Orthorhombic Nb8C3N5 from first principles

The starting structure is that of NbN (Fm-3m), with 3/8 of the N replaced by C in one ordered arrangement.

PBE: plane-wave DFT (VASP), gave the structure
PET-MAD-S 1.6: machine-learned potential, relaxed for itself

Computing times, on virtual CPUs of a shared server
Method | k-points | One run
PBE (VASP) | 10×7×3 | 3.3 min on 6 CPUs
PET-MAD-S 1.6 | n/a | under 1 s on 1 CPU
One run is the wall time to compute the 16-atom cell from scratch, at fixed geometry with those k-points, plus any analysis of its bands, orbitals and charges, which differs between methods.

A machine-learned potential finds that this structure, once disturbed, distorts and gains at least 6 meV per atom. The density of states is a broadened average over interpolated bands, and can be 20% or more from the value at the Fermi level itself. The formation energy's elemental references include diamond-cubic C. The k-mesh alone can make changes of about 3% in the density of states, so its trend here is hardly resolved.

Formation energy (eV/atom): PBE gives −0.882, PET-MAD-S 1.6 gives −0.996
Volume per atom (Å³): PBE gives 11.00, PET-MAD-S 1.6 gives 11.07
Bulk modulus (GPa): PET-MAD-S 1.6 gives 261
Density of states within 0.4 eV of E_F (states/eV per atom): PBE gives 0.42

It has no band gap in PBE, and the states at the Fermi level are mainly Nb d.

At 0 K, PET-MAD-S 1.6 finds it unstable, with imaginary vibration at the zone centre (down to 83i cm⁻¹).

The crystal is orthorhombic (Pmmm). Its primitive cell in POSCAR format:
Nb8C3N5
1.0
-3.1351 0 0
0 -4.4253 0
0 0 12.6906
C N Nb
3 5 8
Direct
0 0 0.3775
0 0 0.6225
0.5 0.5 0
0 0 0.1281
0.5 0.5 0.2461
0.5 0.5 0.5
0.5 0.5 0.7539
0 0 0.8719
0 0.5 0.1162
0.5 0 0.2586
0 0.5 0.3725
0.5 0 0.5
0 0.5 0.6275
0.5 0 0.7414
0 0.5 0.8838
0.5 0 0